Crystal record: In3NbO7 (C2221)

This crystal was modelled from Bi3NbO7 (C2221) by replacing Bi by In.

Method
The geometry is from PBEsol (VASP, 520 eV cutoff) under symmetry constraints. Single-point runs followed with the hybrid HSE06 (VASP). Values from the machine-learned potential MACE-MPA-0 follow a separate relaxation.

Computing times, on virtual CPUs of a shared Intel Xeon server
Method | k-points | One run
PBEsol (VASP) | 5×5×4 | 3.4 min on 4 CPUs
r2SCAN (VASP) | 5×5×4 | 4.1 min on 6 CPUs
HSE06 (VASP) | 3×3×2 | 28 min on 16 CPUs
MACE-MPA-0 | n/a | under 1 s on 1 CPU
One run is the wall time to compute the 22-atom cell from scratch, at fixed geometry with those k-points, plus any analysis of its bands, orbitals and charges, which differs between methods. Semilocal runs correct the energies, forces and stresses of HSE06 (VASP) for a coarse k-mesh, and a single run's time leaves them out.

A machine-learned potential finds that this structure, once disturbed, distorts and gains at least 31 meV per atom. The HSE06 k-mesh is coarse, which can put its gap about 0.05 eV off.

Structure
The crystal is orthorhombic, C2221 (No. 20), with a = 7.428 Å, b = 10.300 Å, c = 7.199 Å. Its sites are O 4b (0, 0.1265, 3/4), 4b (0, 0.4390, 1/4), 4b (0, 0.1438, 1/4), 8c (0.319, 0.1347, 0.040), 8c (0.207, 0.6260, 0.018); Nb 4a (0.488, 0, 0); In 4a (0.952, 0, 0), 8c (0.239, 0.2628, 0.259). Nb has 6 O at 1.89 to 2.08 Å.

Properties
Property | Method and value
Band gap (eV) | PBEsol gives 1.20, HSE06 gives 2.71
Formation energy (eV/atom) | PBEsol gives −1.939, MACE-MPA-0 gives −1.956
Volume per atom (Å³) | PBEsol gives 12.52, MACE-MPA-0 gives 13.05
Harmonic-mean electron mass (m_e) | PBEsol gives 0.252, HSE06 gives 0.294
Harmonic-mean hole mass (m_e) | PBEsol gives 1.50, HSE06 gives 1.42

In PBEsol the gap is indirect; the valence edge is mainly O p; the conduction edge is mainly In s and O s.

Stability
At 0 K, MACE-MPA-0 finds it unstable, with imaginary vibration at the zone centre (down to 90i cm⁻¹).